Relaxed structures from a DFT study of interstitial As in Y3Al5O12 (Ia-3d)

They can include metastable forms and reference structures, such as a clean host or a free molecule. Learned potentials proposed many of the starting structures, and made any amorphous part.

A periodic cell (Al20AsO48Y12, charge +4, net moment 1 μB), relaxed in HSE06:
81
Lattice="6.0052 6.0052 -6.0052 6.0052 6.0052 6.0052 6.0052 -6.0052 -6.0052" pbc="T T T"
O 11.656 0.591 -10.239
Al 10.476 0.015 -9.055
Al 9.043 -2.837 -8.95
O 13.204 2.408 -8.658
O 9.353 1.225 -8.418
Al 11.996 3.017 -7.531
O 8.451 3.61 -7.255
O 7.782 -0.343 -6.663
O 6.583 -4.24 -6.379
O 11.367 1.812 -6.398
O 12.611 4.225 -6.374
Al 11.893 -0.009 -6.128
Al 8.97 -1.471 -6.017
Y 8.967 1.495 -6.012
Y 14.978 4.562 -6.047
Al 9.219 4.513 -5.878
O 7.848 5.635 -5.8
O 6.592 1.805 -5.668
O 10.191 -0.338 -5.43
O 13.767 6.395 -5.373
O 8.364 -2.591 -4.799
O 9.637 3.327 -4.756
O 14.369 2.374 -4.735
Y 6.013 -2.999 -4.546
Al 5.965 3.002 -4.508
Y 11.893 3.111 -4.509
O 12.304 0.678 -4.267
O 11.568 5.414 -4.265
O 6.401 -0.593 -4.238
O 8.65 1.219 -3.652
O 15.332 4.817 -3.658
O 9.304 7.2 -3.644
O 7.199 3.632 -3.409
O 4.725 2.388 -3.345
O 13.217 8.457 -3.327
Al 15.034 8.929 -3.051
Al 8.96 -2.952 -3.038
Y 4.672 -0.017 -3.01
Al 7.547 0.015 -3.03
Y 10.501 -0.009 -3.001
Al 8.976 2.962 -3.002
Y 7.454 6.025 -2.965
Al 10.467 6.013 -3.029
Y 13.456 6.051 -3.022
O 4.766 -2.372 -2.68
O 13.231 3.582 -2.695
O 10.781 2.393 -2.636
O 8.648 -1.192 -2.394
O 9.335 4.794 -2.433
O 6.412 0.621 -1.812
O 5.583 5.391 -1.833
O 11.577 6.618 -1.809
Al 1.874 -0.686 -1.714
Y 6.021 3.015 -1.504
Al 12.025 2.973 -1.527
Y 11.859 8.955 -1.509
O 9.583 8.694 -1.253
O 8.36 2.63 -1.245
O 3.564 3.355 -1.203
O 4.228 -0.315 -0.69
O 10.136 0.388 -0.591
O 7.785 6.38 -0.641
O 11.422 4.218 -0.41
Y 9.084 4.467 -0.18
Al 9.092 7.47 -0.173
Al 11.857 0.019 0.011
Al 6.038 0.05 -0.02
Al 8.944 1.531 0.003
Al 12.038 5.994 -0.035
Y 3.072 1.587 0.131
O 5.418 1.823 0.362
O 6.615 4.281 0.355
O 11.313 10.213 0.396
O 10.226 6.351 0.582
O 9.558 2.705 1.185
Al 6.022 3.059 1.498
As 7.962 6.595 1.953
O 4.743 3.593 2.588
O 8.491 4.897 2.582
O 8.418 7.065 3.586
O 6.182 5.302 4.265

A periodic cell (Al20AsO48Y12, charge +3), relaxed in HSE06:
81
Lattice="6.0052 6.0052 -6.0052 6.0052 6.0052 6.0052 6.0052 -6.0052 -6.0052" pbc="T T T"
O 11.513 0.316 -10.236
O 13.302 2.49 -8.654
As 10.983 1.061 -8.585
O 9.297 1.248 -8.362
Al 12.064 3.092 -7.518
O 8.403 3.409 -7.205
O 7.811 -0.367 -6.632
O 11.414 1.802 -6.396
O 12.601 4.271 -6.358
O 6.57 -4.177 -6.294
Al 9.051 -1.472 -6.051
Y 14.856 4.508 -6.082
Al 9.017 4.543 -5.994
Y 8.981 1.516 -5.932
O 6.693 1.74 -5.705
O 10.249 -0.319 -5.423
O 5.467 4.177 -5.444
O 7.792 5.686 -5.383
O 13.775 6.429 -5.419
O 8.448 -2.581 -4.805
O 14.334 2.6 -4.812
O 9.605 3.4 -4.773
Y 6.115 -2.792 -4.512
Al 6.252 2.84 -4.508
Y 11.976 3.046 -4.476
O 6.37 -0.546 -4.223
O 12.359 0.646 -4.154
O 11.665 5.408 -4.21
Al 4.898 4.674 -3.729
O 15.206 4.722 -3.736
O 8.598 1.275 -3.603
O 9.418 7.247 -3.608
O 4.867 2.763 -3.391
O 13.219 8.461 -3.359
O 7.246 3.683 -3.328
Al 9.053 -2.949 -3.017
Y 4.483 -0.031 -2.978
Al 7.497 0.043 -2.997
Y 10.485 0.033 -2.954
Al 9.052 3.036 -2.96
Al 14.869 2.984 -2.999
Y 7.672 6.032 -3.02
Al 10.561 6.039 -3.003
Y 13.526 5.994 -3.02
O 4.801 -2.272 -2.612
O 10.778 2.39 -2.609
O 13.163 3.593 -2.613
O 8.622 -1.163 -2.401
O 2.666 1.23 -2.406
O 9.418 4.833 -2.382
O 5.41 5.404 -2.022
O 6.333 0.671 -1.815
O 11.673 6.651 -1.799
Al 11.969 3.006 -1.469
Y 11.996 9.014 -1.51
Y 6.073 2.92 -1.421
O 3.601 3.371 -1.251
O 8.441 2.659 -1.172
O 9.632 8.676 -1.206
O 4.217 -0.323 -0.587
O 10.224 0.323 -0.577
O 7.751 6.366 -0.633
O 11.388 4.257 -0.367
Al 12.042 0.044 -0.065
Al 12.019 6.01 -0.053
Al 5.984 0.046 0.034
Y 3.022 1.546 0.008
Al 9.049 1.509 0.048
Y 9.035 4.524 0.016
Al 8.995 7.519 -0.016
Al 6.045 6.037 0.166
O 6.576 4.254 0.338
O 5.392 1.823 0.403
O 10.231 6.42 0.613
O 9.666 2.64 1.281
Al 5.995 3.05 1.518
O 8.609 4.84 2.373
O 4.804 3.669 2.656
Al 8.929 3.133 2.999
Al 7.501 6.041 3.031
O 6.376 5.41 4.242

A periodic cell (Al20AsO48Y12, charge +2, net moment 1 μB), relaxed in HSE06:
81
Lattice="6.0052 6.0052 -6.0052 6.0052 6.0052 6.0052 6.0052 -6.0052 -6.0052" pbc="T T T"
O 11.514 0.2 -10.227
As 10.97 1.274 -8.849
O 13.278 2.516 -8.637
O 9.272 1.342 -8.452
Al 12.063 3.135 -7.485
O 8.389 3.44 -7.206
O 7.817 -0.356 -6.662
O 11.427 1.851 -6.386
O 6.541 -4.177 -6.256
O 12.633 4.291 -6.32
Al 9.04 -1.475 -6.072
Y 9.027 1.525 -5.995
Al 9.015 4.549 -5.986
Y 14.904 4.519 -6.032
O 6.709 1.737 -5.74
O 10.254 -0.335 -5.481
O 7.776 5.675 -5.383
O 13.792 6.442 -5.389
O 8.437 -2.553 -4.795
O 14.346 2.6 -4.792
O 9.637 3.392 -4.794
Y 6.115 -2.729 -4.492
Al 6.219 2.807 -4.531
Y 11.98 3.024 -4.481
O 6.372 -0.497 -4.231
O 12.343 0.619 -4.208
O 11.66 5.421 -4.199
O 15.226 4.709 -3.663
O 8.639 1.236 -3.635
O 9.379 7.25 -3.592
Al 4.924 4.625 -3.545
O 4.869 2.681 -3.368
O 7.3 3.58 -3.406
O 13.185 8.488 -3.339
Al 9.03 -2.951 -3
Y 4.481 0.028 -2.962
Al 7.51 0.045 -2.993
Y 10.488 0.018 -2.996
Al 9.058 3.011 -2.996
Al 14.848 2.972 -2.971
Y 7.6 5.975 -2.97
Al 10.532 6.043 -3.008
Y 13.524 6.011 -3.015
O 4.799 -2.179 -2.563
O 10.783 2.373 -2.611
O 13.148 3.588 -2.602
O 8.624 -1.162 -2.381
O 2.622 1.223 -2.393
O 9.407 4.815 -2.396
O 5.676 5.077 -1.941
O 6.356 0.641 -1.794
O 11.651 6.657 -1.808
Al 11.96 2.995 -1.458
Y 11.978 9.023 -1.501
Y 6.134 2.927 -1.407
O 8.456 2.651 -1.196
O 3.555 3.337 -1.241
O 9.621 8.687 -1.196
O 4.212 -0.301 -0.56
O 10.225 0.335 -0.566
O 7.774 6.377 -0.641
O 11.392 4.273 -0.379
Al 12.03 0.023 -0.054
Al 12.02 6.027 -0.068
Al 5.99 0.051 0.048
Y 3.005 1.545 0.044
Al 9.047 1.523 0.04
Y 9.033 4.538 0.009
Al 6.026 6 0.03
Al 8.993 7.528 -0.011
O 5.388 1.826 0.417
O 6.634 4.239 0.389
O 10.236 6.436 0.609
O 11.425 10.144 0.575
O 9.617 2.697 1.25
Al 5.98 3.059 1.525
O 8.618 4.869 2.372
O 4.778 3.671 2.655
Al 8.892 3.171 2.997
Al 7.474 6.043 3.002
O 6.359 5.415 4.234

A periodic cell (Al20AsO48Y12, charge +1), relaxed in HSE06:
81
Lattice="6.0052 6.0052 -6.0052 6.0052 6.0052 6.0052 6.0052 -6.0052 -6.0052" pbc="T T T"
O 11.637 0.612 -10.238
Al 10.51 0.051 -9.023
Al 8.961 -2.661 -8.923
O 13.227 2.384 -8.665
O 9.373 1.242 -8.381
Al 12.029 3.013 -7.536
O 8.404 3.566 -7.243
O 7.817 -0.32 -6.592
O 12.574 4.295 -6.463
O 6.6 -4.246 -6.43
O 11.392 1.83 -6.382
Y 14.94 4.539 -6.137
Al 8.999 -1.47 -5.97
Al 12.009 0.026 -6.05
Y 9.001 1.519 -5.995
Al 17.956 5.965 -5.99
Al 9.05 4.561 -5.89
O 6.6 1.8 -5.633
O 13.778 6.411 -5.45
O 10.235 -0.327 -5.396
O 7.746 5.609 -5.36
O 14.213 2.761 -5.099
O 8.371 -2.631 -4.809
O 9.588 3.353 -4.776
Y 6.041 -3.028 -4.558
Al 5.927 2.984 -4.489
Y 11.918 3.168 -4.546
O 6.374 -0.612 -4.241
O 12.407 0.739 -4.208
O 11.633 5.448 -4.237
O 15.346 4.913 -3.651
O 8.654 1.215 -3.621
O 9.349 7.197 -3.641
O 4.633 2.434 -3.359
O 7.158 3.572 -3.368
O 13.203 8.468 -3.317
Al 8.977 -2.999 -3.056
Y 4.5 -0.043 -3.102
Y 13.465 6.102 -3.051
Al 7.499 0.019 -3.032
Y 10.558 0.02 -3.018
Al 8.98 2.987 -2.996
Y 7.485 5.989 -3.01
Al 10.482 5.994 -3.021
O 4.819 -2.438 -2.694
O 10.801 2.427 -2.656
O 13.161 3.873 -2.62
O 8.635 -1.198 -2.438
O 9.35 4.782 -2.432
O 2.498 0.414 -1.931
O 6.329 0.655 -1.862
O 5.595 5.409 -1.805
O 11.628 6.592 -1.819
Y 5.979 3.007 -1.502
Al 12.024 3.021 -1.535
Y 11.772 8.867 -1.464
O 9.582 8.61 -1.292
O 8.377 2.653 -1.233
O 3.537 3.376 -1.197
O 10.213 0.361 -0.671
O 7.775 6.345 -0.66
O 4.277 -0.374 -0.472
O 11.412 4.2 -0.371
Al 9.007 1.487 -0.083
Al 8.986 7.481 -0.07
Al 6.002 0.052 -0.04
Y 9.008 4.498 -0.02
Al 12.029 5.976 -0.028
Y 2.999 1.476 0.051
O 5.407 1.831 0.35
O 6.59 4.25 0.357
O 11.285 10.181 0.406
O 10.271 6.374 0.478
O 9.68 2.535 1.131
Al 5.999 3.036 1.495
O 8.701 4.547 2.303
As 8.057 7.258 2.387
O 4.737 3.587 2.577
Al 9.145 2.859 2.846
Al 7.782 4.892 3.736
O 6.181 5.142 4.261

A periodic cell (Al20AsO48Y12, net moment 1 μB), relaxed in HSE06:
81
Lattice="6.0052 6.0052 -6.0052 6.0052 6.0052 6.0052 6.0052 -6.0052 -6.0052" pbc="T T T"
O 11.663 0.62 -10.165
Al 10.476 -0.016 -8.996
O 13.193 2.415 -8.694
O 9.341 1.213 -8.456
Al 11.968 3.025 -7.563
O 8.646 3.464 -7.296
O 7.78 -0.382 -6.623
O 11.374 1.796 -6.456
O 6.487 -4.253 -6.396
O 12.581 4.23 -6.446
O 7.416 5.426 -6.279
Al 11.931 -0.005 -6.056
Y 8.944 1.554 -6.11
Al 8.985 -1.514 -6.032
Y 14.918 4.563 -5.951
Al 9.077 4.617 -5.918
Al 17.734 6.074 -5.854
O 6.545 1.818 -5.775
O 10.166 -0.338 -5.45
O 13.723 6.415 -5.442
O 8.38 -2.704 -4.849
O 9.618 3.313 -4.833
O 14.302 2.633 -4.748
Al 5.954 3.037 -4.599
Y 11.941 3.029 -4.555
O 8.965 5.865 -4.6
Y 5.988 -2.995 -4.539
O 6.343 -0.575 -4.276
O 12.293 0.663 -4.305
O 11.651 5.349 -4.343
O 8.591 1.25 -3.685
O 15.317 4.811 -3.603
O 7.183 3.646 -3.475
O 4.772 2.409 -3.421
O 13.124 8.367 -3.367
Al 10.343 5.894 -3.286
Al 7.462 0.062 -3.074
Y 10.422 0.061 -3.094
Al 8.944 3.027 -3.062
Y 13.454 5.997 -3.062
Al 8.908 -2.881 -3.029
Y 4.526 0.025 -3.046
Al 14.978 3.033 -3.029
O 9.694 7.501 -3.034
Y 7.556 6.099 -2.883
O 4.808 -2.398 -2.752
O 10.74 2.387 -2.667
O 13.168 3.592 -2.641
O 8.578 -1.139 -2.487
O 2.627 1.24 -2.497
O 9.338 4.739 -2.348
O 11.629 6.254 -1.892
O 6.369 0.662 -1.846
O 5.614 5.381 -1.81
Y 5.978 3.019 -1.552
Y 11.355 8.376 -1.641
Al 11.941 2.995 -1.535
O 8.32 2.646 -1.272
O 3.577 3.375 -1.257
O 9.306 8.815 -1.104
O 4.234 -0.331 -0.798
O 10.129 0.405 -0.648
O 7.73 6.368 -0.59
O 11.366 4.167 -0.342
Y 2.908 1.452 -0.181
Al 5.955 0.028 -0.078
Al 8.9 1.537 -0.056
Y 9.039 4.507 -0.093
Al 12.01 5.926 -0.061
Al 8.871 7.547 0.017
O 5.324 1.812 0.338
O 6.563 4.227 0.345
O 10.217 6.489 0.421
O 11.174 10.297 0.463
O 9.561 2.604 1.163
Al 5.939 3.03 1.482
O 8.768 4.861 2.15
O 4.746 3.771 2.587
Al 7.622 6.11 2.643
Al 9.02 2.991 2.938
As 6.764 4.63 4.234

A periodic cell (Al20AsO48Y12, charge -1), relaxed in HSE06:
81
Lattice="6.0052 6.0052 -6.0052 6.0052 6.0052 6.0052 6.0052 -6.0052 -6.0052" pbc="T T T"
O 11.675 0.619 -10.194
Al 10.487 -0.025 -9.028
O 13.199 2.416 -8.693
O 9.35 1.19 -8.48
Al 11.963 3.027 -7.57
O 8.761 3.372 -7.249
O 7.78 -0.393 -6.619
O 11.378 1.792 -6.468
O 6.496 -4.232 -6.394
O 12.579 4.225 -6.446
O 7.445 5.426 -6.298
Al 11.937 0.004 -6.064
Y 8.959 1.548 -6.105
Al 8.99 -1.525 -6.03
Y 14.933 4.573 -5.957
Al 9.06 4.586 -5.945
Al 17.725 6.065 -5.919
O 6.54 1.816 -5.766
O 10.175 -0.35 -5.457
O 13.698 6.404 -5.426
O 8.378 -2.71 -4.847
O 14.316 2.639 -4.764
O 9.628 3.311 -4.806
Al 5.958 3.033 -4.587
Y 11.944 3.026 -4.562
O 8.975 5.85 -4.598
Y 5.986 -3.005 -4.54
O 6.348 -0.573 -4.278
O 12.306 0.686 -4.341
O 11.649 5.341 -4.335
O 8.575 1.259 -3.67
O 15.312 4.797 -3.6
O 7.184 3.644 -3.462
O 4.779 2.396 -3.408
O 13.122 8.322 -3.382
Al 10.346 5.89 -3.279
Al 7.46 0.059 -3.069
Y 10.426 0.082 -3.075
Al 8.944 3.028 -3.055
Y 13.46 5.993 -3.058
Al 8.926 -2.886 -3.03
Y 4.522 0.015 -3.045
Al 14.978 3.022 -3.036
O 9.694 7.493 -3.042
Y 7.558 6.095 -2.901
O 4.827 -2.382 -2.768
O 10.738 2.389 -2.659
O 13.165 3.584 -2.649
O 8.583 -1.142 -2.489
O 2.629 1.237 -2.513
O 9.338 4.738 -2.34
O 11.636 6.26 -1.885
O 6.37 0.655 -1.839
O 5.619 5.379 -1.824
Y 11.419 8.407 -1.66
Y 5.971 3.016 -1.547
Al 11.941 2.998 -1.535
O 8.303 2.655 -1.257
O 3.571 3.363 -1.259
O 9.35 8.824 -1.108
O 4.236 -0.333 -0.797
O 10.072 0.445 -0.592
O 7.742 6.376 -0.609
O 11.364 4.167 -0.338
Y 2.879 1.425 -0.188
Al 5.947 0.023 -0.072
Y 9.036 4.513 -0.082
Al 12.008 5.931 -0.06
Al 8.857 1.555 -0.015
Al 8.891 7.552 0.002
O 5.328 1.814 0.335
O 6.574 4.232 0.344
O 10.216 6.479 0.436
O 11.164 10.299 0.525
O 9.536 2.626 1.184
Al 5.952 3.03 1.48
O 8.777 4.863 2.156
O 4.742 3.766 2.557
Al 7.608 6.095 2.642
Al 9 3.004 2.981
As 6.556 4.824 4.199

A periodic cell (Al20AsO48Y12, charge -2, net moment 1 μB), relaxed in HSE06:
81
Lattice="6.0052 6.0052 -6.0052 6.0052 6.0052 6.0052 6.0052 -6.0052 -6.0052" pbc="T T T"
As 11.153 0.984 -10.386
Al 10.38 -0.276 -8.712
O 13.28 2.457 -8.593
O 9.247 1.132 -8.187
Al 12.007 3.019 -7.518
O 8.438 3.408 -7.231
O 6.758 -4.134 -6.501
O 7.745 -0.37 -6.522
O 12.598 4.266 -6.389
O 11.407 1.862 -6.333
Al 9.035 -1.445 -5.995
Y 8.962 1.549 -5.961
Al 9.05 4.531 -6.029
Y 15.043 4.563 -6.018
Al 12.035 0.082 -5.893
O 6.576 1.9 -5.628
O 7.791 5.627 -5.494
O 13.804 6.394 -5.415
O 10.201 -0.316 -5.335
O 8.482 -2.596 -4.787
O 14.386 2.661 -4.82
O 9.651 3.423 -4.804
Y 6.272 -2.68 -4.504
Y 11.99 3.085 -4.513
Al 5.955 3.272 -4.476
O 6.39 -0.441 -4.196
O 12.391 0.704 -4.2
O 11.606 5.471 -4.235
O 8.727 1.199 -3.613
O 5.653 4.836 -3.644
O 9.336 7.224 -3.642
O 15.156 4.75 -3.541
O 4.759 2.402 -3.393
O 7.362 3.355 -3.346
O 13.214 8.406 -3.347
Y 10.507 -0.036 -3.054
Al 3.015 -2.971 -2.979
Y 4.52 0.096 -3.007
Al 7.545 0.093 -2.964
Al 9.057 2.988 -2.965
Al 14.963 3.011 -3.018
Y 7.383 5.988 -2.95
Al 10.46 6.03 -3.013
Y 13.475 6.051 -3.02
Al 9.027 8.998 -2.975
O 4.827 -2.335 -2.662
O 13.16 3.644 -2.654
O 10.806 2.464 -2.647
O 8.6 -1.225 -2.444
O 2.646 1.266 -2.407
O 9.348 4.83 -2.386
O 6.389 0.663 -1.778
O 11.606 6.626 -1.791
Y 6.034 3.095 -1.551
Al 11.991 3.061 -1.504
O 5.602 5.46 -1.466
Y 12.003 8.962 -1.523
O 8.447 2.67 -1.177
O 3.6 3.442 -1.223
O 9.611 8.636 -1.229
O 10.112 0.396 -0.921
O 4.226 -0.306 -0.625
O 7.798 6.409 -0.569
O 11.395 4.27 -0.35
Al 6.019 0.054 -0.019
Y 2.993 1.529 -0.005
Al 9.062 1.511 0.02
Y 8.995 4.533 0.017
Al 11.989 6.119 0.012
Al 9.008 7.541 -0.002
O 11.333 10.234 0.077
O 5.412 1.845 0.335
O 6.657 4.26 0.456
O 10.22 6.415 0.606
O 9.381 2.764 1.239
Al 6.032 3.012 1.498
O 8.684 4.874 2.427
O 4.792 3.59 2.625
Al 7.544 6.075 2.955
O 6.421 5.402 4.091
Al 6.078 5.985 5.757

A periodic cell (Al20AsO48Y12, charge -3), relaxed in HSE06:
81
Lattice="6.0052 6.0052 -6.0052 6.0052 6.0052 6.0052 6.0052 -6.0052 -6.0052" pbc="T T T"
As 11.18 1.129 -10.528
Al 10.458 -0.25 -8.87
O 13.272 2.459 -8.597
O 9.262 1.147 -8.252
O 11.59 -0.357 -7.509
Al 11.989 3.043 -7.53
O 8.44 3.399 -7.21
O 7.755 -0.397 -6.532
O 6.956 -3.865 -6.429
O 12.597 4.279 -6.392
O 11.397 1.913 -6.314
Al 9.082 -1.443 -6.032
Y 8.984 1.527 -5.981
Al 9.072 4.517 -6.012
Y 14.978 4.567 -6.033
Al 12.025 0.112 -5.894
O 6.572 1.84 -5.681
O 10.231 -0.316 -5.356
O 7.818 5.596 -5.443
O 13.787 6.404 -5.389
O 8.593 -2.563 -4.77
O 14.354 2.655 -4.816
O 9.664 3.402 -4.793
Y 6.381 -2.606 -4.538
Al 5.955 3.136 -4.452
Y 11.98 3.096 -4.5
O 6.389 -0.387 -4.199
O 12.379 0.694 -4.173
O 11.58 5.468 -4.243
O 8.828 1.127 -3.643
O 15.191 4.756 -3.613
O 9.334 7.244 -3.627
O 4.706 2.306 -3.423
O 7.37 3.015 -3.401
O 5.733 4.59 -3.444
O 13.148 8.392 -3.299
Al 2.989 -2.967 -2.974
Y 10.517 -0.082 -3.026
Y 4.504 0.08 -2.998
Al 7.556 0.139 -2.967
Al 9.072 2.941 -2.96
Al 14.974 3.021 -3.031
Al 10.424 6.006 -3.024
Y 7.328 6.105 -2.962
Y 13.489 6.054 -3.037
Al 9.04 9.013 -2.977
O 4.816 -2.319 -2.681
O 13.173 3.704 -2.679
O 10.845 2.486 -2.606
O 8.548 -1.247 -2.465
O 2.623 1.292 -2.378
O 9.257 4.824 -2.442
O 6.391 0.662 -1.769
O 11.576 6.59 -1.804
Y 6.044 3.15 -1.625
Al 12.032 3.124 -1.482
Y 11.966 8.914 -1.519
O 3.649 3.463 -1.266
O 8.504 2.652 -1.188
O 9.605 8.638 -1.228
O 10.017 0.301 -0.936
O 4.226 -0.314 -0.626
O 7.787 6.438 -0.564
O 11.35 4.308 -0.344
Al 12.092 11.783 -0.106
Al 6.02 0.079 -0.019
Y 3.02 1.554 -0.012
Y 8.961 4.536 0.003
Al 11.968 6.106 -0.002
Al 9.001 7.548 0.011
Al 9.107 1.516 0.068
O 11.328 10.148 0.158
O 5.406 1.859 0.334
O 6.618 4.283 0.411
O 10.2 6.413 0.602
O 9.108 2.831 1.253
Al 6.045 3.025 1.483
O 8.649 4.904 2.482
O 4.813 3.612 2.64
Al 7.523 6.101 3.012
O 6.424 5.427 4.181

A periodic cell (Al20AsO48Y12, charge +5), relaxed in DD-RSH-CAM:
81
Lattice="6.0052 6.0052 -6.0052 6.0052 6.0052 6.0052 6.0052 -6.0052 -6.0052" pbc="T T T"
O 11.562 0.328 -9.967
O 13.242 2.406 -8.714
O 9.229 1.269 -8.35
Al 10.799 0.673 -8.348
Al 12.072 3.026 -7.57
O 8.379 3.411 -7.187
O 11.412 1.51 -6.855
O 7.801 -0.413 -6.608
O 12.577 4.137 -6.357
O 6.555 -4.188 -6.298
Y 8.908 1.501 -6.073
Y 14.915 4.5 -6.08
Al 9.038 -1.512 -6.023
Al 8.964 4.507 -5.948
Al 11.968 5.979 -5.94
O 6.634 1.73 -5.758
O 10.222 -0.302 -5.42
O 7.759 5.698 -5.406
O 13.788 6.35 -5.422
O 8.451 -2.612 -4.782
O 14.395 2.623 -4.768
O 9.566 3.301 -4.762
Y 6.085 -2.824 -4.543
Y 12.048 3.029 -4.459
O 6.324 -0.545 -4.18
O 12.362 0.649 -4.194
Al 6.631 2.33 -4.189
O 11.682 5.345 -4.202
As 5.223 4.504 -3.758
O 8.125 1.498 -3.573
O 15.502 4.652 -3.64
O 9.445 7.229 -3.588
O 6.986 3.939 -3.523
O 5.012 2.668 -3.424
O 13.174 8.414 -3.308
Al 10.575 6.004 -3.017
Y 13.537 6.004 -2.998
Y 4.443 -0.181 -2.895
Al 7.418 -0.024 -2.916
Y 10.531 -0.035 -2.948
Al 14.883 2.924 -2.947
Al 9.176 3.056 -2.91
Y 7.693 6.12 -2.946
O 4.803 -2.463 -2.659
O 10.801 2.345 -2.627
O 13.192 3.574 -2.629
O 8.632 -1.137 -2.414
O 2.683 1.177 -2.429
O 9.404 4.801 -2.433
O 5.462 5.077 -1.979
O 11.68 6.593 -1.814
O 6.276 0.59 -1.743
Al 11.99 2.991 -1.475
Y 11.989 9 -1.449
Y 6.032 2.882 -1.295
O 8.416 2.669 -1.219
O 3.579 3.303 -1.22
O 9.565 8.657 -1.204
O 10.222 0.375 -0.595
O 7.763 6.335 -0.572
O 4.2 -0.399 -0.531
O 11.39 4.228 -0.389
Al 12.042 0.07 -0.113
Al 11.979 5.977 -0.073
Y 3.026 1.497 0.047
Al 9.01 1.501 0.029
Al 9.012 7.502 0.026
Y 9.038 4.503 0.056
Al 6.069 5.942 0.184
O 6.55 4.198 0.42
O 5.397 1.771 0.461
O 11.341 10.359 0.514
O 10.222 6.373 0.604
O 9.588 2.629 1.24
Al 5.967 2.996 1.591
O 8.595 4.775 2.407
O 4.782 3.656 2.697
Al 3.043 3.021 2.984
Al 8.909 3.025 2.996
Al 7.506 6.011 3.001
O 6.353 5.425 4.203

A periodic cell (Al20AsO48Y12, charge +4, net moment 1 μB), relaxed in DD-RSH-CAM:
81
Lattice="6.0052 6.0052 -6.0052 6.0052 6.0052 6.0052 6.0052 -6.0052 -6.0052" pbc="T T T"
O 11.663 0.571 -10.237
Al 10.48 0.015 -9.056
Al 9.048 -2.815 -8.934
O 13.205 2.425 -8.665
O 9.353 1.225 -8.436
Al 12.001 3.016 -7.532
O 8.461 3.619 -7.273
O 7.781 -0.338 -6.643
O 6.554 -4.239 -6.374
O 11.381 1.815 -6.398
O 12.61 4.219 -6.375
Al 11.889 -0.012 -6.131
Y 14.979 4.565 -6.055
Al 8.967 -1.468 -6.012
Y 8.965 1.497 -6.007
Al 9.222 4.513 -5.905
O 7.862 5.638 -5.85
O 6.58 1.811 -5.667
O 10.184 -0.33 -5.44
O 13.771 6.396 -5.39
O 8.38 -2.596 -4.802
O 9.621 3.335 -4.77
Y 6.022 -2.999 -4.547
Al 5.96 3.002 -4.504
Y 11.881 3.118 -4.516
O 12.304 0.674 -4.266
O 11.581 5.423 -4.258
O 6.398 -0.578 -4.228
O 8.655 1.221 -3.64
O 15.33 4.822 -3.645
O 9.305 7.192 -3.638
O 7.194 3.614 -3.403
O 4.719 2.399 -3.338
O 13.216 8.473 -3.327
Al 15.037 8.921 -3.055
Al 8.96 -2.951 -3.039
Y 4.679 -0.027 -2.996
Al 7.552 0.018 -3.032
Y 10.504 -0.005 -3.007
Al 8.976 2.968 -3.006
Al 10.471 6.01 -3.032
Y 13.459 6.055 -3.025
Y 7.457 6.03 -2.945
O 4.771 -2.385 -2.684
O 13.232 3.563 -2.694
O 10.785 2.411 -2.644
O 8.656 -1.188 -2.41
O 2.403 1.046 -2.396
O 9.338 4.798 -2.446
O 6.418 0.609 -1.815
O 5.579 5.406 -1.833
O 11.588 6.607 -1.821
Al 1.848 -0.7 -1.721
Y 6.027 3.014 -1.504
Al 12.023 2.971 -1.525
Y 11.835 8.939 -1.504
O 8.378 2.636 -1.244
O 3.55 3.36 -1.194
O 9.56 8.692 -1.24
O 4.255 -0.316 -0.667
O 10.13 0.387 -0.576
O 7.79 6.37 -0.649
O 11.438 4.214 -0.405
Y 9.098 4.473 -0.193
Al 9.082 7.461 -0.166
Al 6.044 0.048 -0.019
Al 11.849 0.02 0.011
Al 8.944 1.535 0.002
Al 12.033 5.996 -0.034
Y 3.092 1.581 0.131
O 6.588 4.279 0.347
O 5.436 1.825 0.36
O 11.319 10.21 0.399
O 10.238 6.349 0.549
O 9.541 2.712 1.181
O 8.362 8.344 1.29
Al 6.021 3.061 1.497
As 7.954 6.609 1.99
O 4.744 3.574 2.592
O 8.48 4.918 2.585
O 6.16 5.296 4.275
